Relaxed structures: RhAg7

One point defect at a time was put into RhAg7: Rh vacancy; Ag-on-Rh antisite; Ag vacancy (next to 12 Ag). The perfect cell has 32 atoms. Its lattice was held, and the atoms relaxed.

A neutral Rh vacancy in RhAg7 (Fm-3m), 32-atom cell, relaxed in r2SCAN:
{"group": "Pm-3m", "cell": {"a": 8.122}, "sites": [["Ag", "1b", 0.5, 0.5, 0.5], ["Ag", "3d", 0, 0, 0.5], ["Ag", "12i", 0, 0.2498, 0.2498], ["Ag", "12j", 0.2497, 0.2497, 0.5], ["Rh", "3c", 0, 0.5, 0.5]]}

A neutral Rh vacancy in RhAg7 (Fm-3m), 32-atom cell, relaxed in PBEsol:
{"group": "Pm-3m", "cell": {"a": 8.031}, "sites": [["Ag", "1b", 0.5, 0.5, 0.5], ["Ag", "3d", 0, 0, 0.5], ["Ag", "12i", 0, 0.2496, 0.2496], ["Ag", "12j", 0.2496, 0.2496, 0.5], ["Rh", "3c", 0, 0.5, 0.5]]}

A neutral Ag-on-Rh antisite in RhAg7 (Fm-3m), 32-atom cell, relaxed in r2SCAN:
{"group": "Pm-3m", "cell": {"a": 8.122}, "sites": [["Ag", "1a", 0, 0, 0], ["Ag", "1b", 0.5, 0.5, 0.5], ["Ag", "3d", 0, 0, 0.5], ["Ag", "12i", 0, 0.2525, 0.2525], ["Ag", "12j", 0.2504, 0.2504, 0.5], ["Rh", "3c", 0, 0.5, 0.5]]}

A neutral Ag-on-Rh antisite in RhAg7 (Fm-3m), 32-atom cell, relaxed in PBEsol:
{"group": "Pm-3m", "cell": {"a": 8.031}, "sites": [["Ag", "1a", 0, 0, 0], ["Ag", "1b", 0.5, 0.5, 0.5], ["Ag", "3d", 0, 0, 0.5], ["Ag", "12i", 0, 0.2522, 0.2522], ["Ag", "12j", 0.2504, 0.2504, 0.5], ["Rh", "3c", 0, 0.5, 0.5]]}

A neutral Ag vacancy (next to 12 Ag) in RhAg7 (Fm-3m), 32-atom cell, relaxed in r2SCAN:
{"group": "Pm-3m", "cell": {"a": 8.122}, "sites": [["Ag", "3d", 0, 0, 0.5], ["Ag", "12i", 0, 0.2507, 0.2507], ["Ag", "12j", 0.2532, 0.2532, 0.5], ["Rh", "1a", 0, 0, 0], ["Rh", "3c", 0, 0.5, 0.5]]}

A neutral Ag vacancy (next to 12 Ag) in RhAg7 (Fm-3m), 32-atom cell, relaxed in PBEsol:
{"group": "Pm-3m", "cell": {"a": 8.031}, "sites": [["Ag", "3d", 0, 0, 0.5], ["Ag", "12i", 0, 0.2507, 0.2507], ["Ag", "12j", 0.253, 0.253, 0.5], ["Rh", "1a", 0, 0, 0], ["Rh", "3c", 0, 0.5, 0.5]]}
